Lu3In2P5 (C2/m)

Lu3In2P5 was modelled from Lu3In2N5 (C2/m; itself made from LuN by substitution) by replacing N by P.

The geometry is from LDA (VASP, 520 eV cutoff) under symmetry constraints. Values from the machine-learned potential SevenNet-l3i5 follow a separate relaxation.

Computing times, on virtual CPUs of a shared server
Method | k-points | One run
LDA (VASP) | 9×9×9 | 5.6 min on 16 CPUs
SevenNet-l3i5 | n/a | under 1 s on 1 CPU
One run is the wall time to compute the 10-atom cell from scratch, at fixed geometry with those k-points, plus any analysis of its bands, orbitals and charges, which differs between methods.

The density of states is a broadened average over interpolated bands, and can be 20% or more from the value at the Fermi level itself. The formation energy's elemental references include orthorhombic P.

data_Lu3In2P5
_symmetry_space_group_name_H-M 'C2/m'
_symmetry_Int_Tables_number 12
_cell_length_a 12.697
_cell_length_b 3.87
_cell_length_c 9.442
_cell_angle_alpha 90
_cell_angle_beta 119.47
_cell_angle_gamma 90
loop_
_atom_site_label
_atom_site_fract_x
_atom_site_fract_y
_atom_site_fract_z
P1 0.3975 0 0.0985
P2 0.199 0 0.3016
P3 0 0 0.5
In1 0.7973 0 0.2002
Lu1 0 0 0
Lu2 0.5989 0 0.4

Method | Formation energy (eV/atom) | Volume per atom (Å³) | Bulk modulus (GPa) | Density of states at E_F (states/eV per atom)
LDA | −0.880 | 20.19 | n/a | 0.14
SevenNet-l3i5 | −0.903 | 21.21 | 89 | n/a

It has no band gap in LDA, and the states at the Fermi level are mainly P p and Lu d.

At 0 K, SevenNet-l3i5 finds no imaginary vibration in a supercell of 40 atoms.